Relaxed structures: B4PAs2Sb

One point defect at a time was put into B4PAs2Sb: B vacancy (next to 1 As, 2 P and 1 Sb); P-on-Sb antisite. The perfect cell has 48 atoms. Its lattice was held, and the atoms relaxed.

B4PAs2Sb (Cm), relaxed in r2SCAN+D4:
{"group": "Cm", "cell": {"a": 11.274, "b": 3.405, "c": 5.924, "beta": 99.94}, "sites": [["As", "2a", 0.0028, 0.5, 0.5079], ["As", "2a", 0.4965, 0.5, 0.991], ["B", "2a", 0.0494, 0.5, 0.1835], ["B", "2a", 0.0724, 0, 0.6894], ["B", "2a", 0.3103, 0.5, 0.9106], ["B", "2a", 0.3177, 0, 0.4682], ["P", "2a", 0.251, 0, 0.7477], ["Sb", "2a", 0.2499, 0.5, 0.2516]]}

A neutral B vacancy (next to 1 As, 2 P and 1 Sb) in B4PAs2Sb (Cm), 48-atom cell, relaxed in r2SCAN:
47
Lattice="4.6359 5.1252 5.8573 -4.6359 5.1252 -5.8573 -6.686 5.1252 5.8492" pbc="T T T"
As -4.602 5.125 -5.812
As -5.152 6.817 -2.953
B -3.118 3.469 -2.646
B -3.118 6.782 -2.646
Sb -2.564 8.563 -1.485
Sb -2.699 5.125 -1.127
B -6.062 6.843 -1.096
As -5.635 5.125 -0.014
As -5.63 8.551 0.043
As 0.047 3.397 0.058
As 0.047 6.854 0.058
B -3.591 8.604 0.514
B -9.266 10.25 0.515
P -3.021 3.29 1.401
P -3.021 6.961 1.401
P -8.765 8.579 1.52
P -3.109 10.25 1.493
B -1.109 3.373 1.813
B -1.109 6.877 1.813
B -6.803 8.553 1.818
B -1.134 10.25 1.827
As -6.192 6.826 2.836
As -0.547 5.125 2.858
As -0.516 8.559 2.905
As -6.249 10.25 2.913
B -4.136 3.448 2.989
B -4.136 6.802 2.989
B 1.51 5.125 3.077
B -4.17 10.25 3.132
Sb -3.593 5.125 4.336
Sb 2.072 6.813 4.373
Sb -3.604 8.509 4.365
Sb -3.604 11.992 4.365
B -1.401 5.125 4.762
B -7.044 6.827 4.753
B -1.426 8.533 4.761
B -7.1 10.25 4.847
B -7.044 13.674 4.753
As -0.994 6.825 5.9
B 1.045 6.772 6.372
B -4.629 8.512 6.383
B -4.629 11.989 6.383
P -4.13 10.25 7.303
P -4.13 6.797 7.377
B -2.172 10.25 7.622
B -2.168 6.823 7.675
As -1.556 8.55 8.693

A neutral B vacancy (next to 1 As, 2 P and 1 Sb) in B4PAs2Sb (Cm), 48-atom cell, relaxed in PBEsol:
47
Lattice="4.616 5.1052 5.831 -4.616 5.1052 -5.831 -6.6597 5.1052 5.8248" pbc="T T T"
As -4.584 5.105 -5.784
As -5.131 6.789 -2.94
B -3.101 3.461 -2.64
B -3.101 6.749 -2.64
Sb -2.555 8.527 -1.478
Sb -2.681 5.105 -1.12
B -6.028 6.814 -1.083
As -5.594 5.105 0.014
As -5.608 8.517 0.045
As 0.046 3.384 0.058
As 0.046 6.826 0.058
B -3.579 8.569 0.513
B -9.228 10.21 0.516
P -3.016 3.285 1.39
P -3.016 6.925 1.39
P -8.728 8.545 1.51
P -3.093 10.21 1.485
B -1.109 3.364 1.804
B -1.109 6.847 1.804
B -6.777 8.52 1.808
B -1.132 10.21 1.817
As -0.552 5.105 2.844
As -6.173 6.8 2.825
As -0.515 8.527 2.891
As -6.224 10.21 2.899
B -4.123 3.435 2.973
B -4.123 6.775 2.973
B 1.496 5.105 3.061
B -4.153 10.21 3.114
Sb -3.582 5.105 4.322
Sb -3.586 8.477 4.35
Sb -3.586 11.943 4.35
Sb 2.061 6.789 4.353
B -1.397 5.105 4.742
B -7.015 6.801 4.735
B -1.412 8.502 4.748
B -7.015 13.62 4.735
B -7.065 10.21 4.821
As -0.992 6.798 5.876
B 1.037 6.747 6.344
B -4.609 8.478 6.361
B -4.609 11.943 6.361
P -4.112 6.771 7.341
P -4.116 10.21 7.27
B -2.161 6.796 7.639
B -2.172 10.21 7.592
As -1.557 8.516 8.656

A neutral B vacancy (next to 1 As, 2 P and 1 Sb) in B4PAs2Sb (Cm), 48-atom cell, relaxed in r2SCAN+D4:
47
Lattice="4.613 5.1072 5.8363 -4.613 5.1072 -5.8363 -6.6606 5.1072 5.8342" pbc="T T T"
As -4.58 5.107 -5.79
As -5.129 6.794 -2.942
B -3.104 3.461 -2.633
B -3.104 6.754 -2.633
Sb -2.553 8.532 -1.479
Sb -2.699 5.107 -1.103
B -6.033 6.82 -1.089
As -5.604 5.107 -0.013
As -5.607 8.521 0.046
As 0.047 3.385 0.058
As 0.047 6.83 0.058
B -3.576 8.574 0.514
B -9.226 10.214 0.52
P -3.009 3.283 1.391
P -3.009 6.931 1.391
P -8.729 8.55 1.521
P -3.098 10.214 1.49
B -1.104 3.362 1.806
B -1.104 6.852 1.806
B -6.776 8.524 1.815
B -1.132 10.214 1.822
As -0.546 5.107 2.848
As -6.167 6.802 2.83
As -0.516 8.528 2.895
As -6.228 10.214 2.909
B -4.119 3.437 2.979
B -4.119 6.777 2.979
B 1.504 5.107 3.063
B -4.156 10.214 3.125
Sb -3.581 5.107 4.325
Sb 2.06 6.789 4.358
Sb -3.592 8.478 4.353
Sb -3.592 11.951 4.353
B -1.396 5.107 4.747
B -7.014 6.803 4.742
B -1.42 8.502 4.747
B -7.014 13.626 4.742
B -7.077 10.214 4.838
As -0.994 6.801 5.882
B 1.037 6.748 6.35
B -4.611 8.481 6.366
B -4.611 11.948 6.366
P -4.113 10.214 7.278
P -4.116 6.772 7.357
B -2.162 10.214 7.599
B -2.162 6.798 7.651
As -1.554 8.52 8.666

A neutral P-on-Sb antisite in B4PAs2Sb (Cm), 48-atom cell, relaxed in r2SCAN:
48
Lattice="4.6359 5.1252 5.8573 -4.6359 5.1252 -5.8573 -6.686 5.1252 5.8492" pbc="T T T"
As -5.168 6.83 -2.984
B -3.109 3.433 -2.775
B -3.109 6.818 -2.775
Sb -2.571 5.125 -1.481
Sb -2.58 8.524 -1.475
B -6.031 6.827 -1.079
As -5.673 8.552 0.031
As -11.248 10.25 0.013
As 0.031 3.417 0.052
As -5.634 5.125 0.053
As 0.031 6.833 0.052
B -9.157 10.25 0.342
B -3.611 5.125 0.526
B -3.637 8.537 0.527
P -8.731 8.539 1.435
P -3.112 3.443 1.513
P -3.112 6.807 1.513
P -3.095 10.25 1.462
B -1.145 3.416 1.812
B -1.145 6.835 1.812
B -6.772 8.524 1.821
B -1.114 10.25 1.799
As -0.59 5.125 2.889
As -6.167 6.803 2.905
As -0.532 8.546 2.873
As -6.186 10.25 2.87
B 1.48 5.125 3.147
B -4.131 10.25 3.106
B -4.084 3.565 3.234
B -4.084 6.685 3.234
P -3.593 5.125 4.363
Sb 2.056 6.851 4.382
Sb -3.588 8.52 4.384
Sb -3.588 11.981 4.384
B -1.602 5.125 4.741
B -7.064 6.833 4.774
B -1.395 8.549 4.778
B -7.055 10.25 4.768
B -7.064 13.668 4.774
As -1.037 6.824 5.888
B 0.999 6.839 6.385
B -4.626 8.551 6.374
B -4.626 11.95 6.374
P -4.095 6.836 7.292
P -4.145 10.25 7.35
B -2.137 6.852 7.678
B -2.172 10.25 7.687
As -1.531 8.573 8.762

A neutral P-on-Sb antisite in B4PAs2Sb (Cm), 48-atom cell, relaxed in PBEsol:
48
Lattice="4.616 5.1052 5.831 -4.616 5.1052 -5.831 -6.6597 5.1052 5.8248" pbc="T T T"
As -5.149 6.804 -2.974
B -3.097 3.421 -2.772
B -3.097 6.789 -2.772
Sb -2.562 5.105 -1.47
Sb -2.568 8.488 -1.468
B -6.002 6.799 -1.074
As -5.65 8.519 0.032
As -11.203 10.21 0.019
As 0.032 3.404 0.055
As -5.614 5.105 0.058
As 0.032 6.806 0.055
B -9.117 10.21 0.342
B -3.596 5.105 0.531
B -3.621 8.504 0.529
P -8.692 8.509 1.423
P -3.103 3.426 1.507
P -3.103 6.784 1.507
P -3.079 10.21 1.451
B -1.146 3.402 1.801
B -1.146 6.809 1.801
B -6.746 8.491 1.814
B -1.113 10.21 1.789
As -0.594 5.105 2.875
As -6.141 6.778 2.891
As -0.533 8.511 2.857
As -6.163 10.21 2.858
B 1.468 5.105 3.131
B -4.114 10.21 3.089
B -4.068 3.555 3.222
B -4.068 6.655 3.222
P -3.577 5.105 4.349
Sb 2.049 6.827 4.363
Sb -3.575 8.487 4.367
Sb -3.575 11.933 4.367
B -1.597 5.105 4.722
B -7.031 6.807 4.756
B -1.386 8.516 4.757
B -7.024 10.21 4.751
B -7.031 13.614 4.756
As -1.034 6.796 5.863
B 0.995 6.812 6.36
B -4.606 8.518 6.354
B -4.606 11.902 6.354
P -4.076 6.807 7.254
P -4.128 10.21 7.32
B -2.13 6.825 7.645
B -2.168 10.21 7.654
As -1.525 8.538 8.722
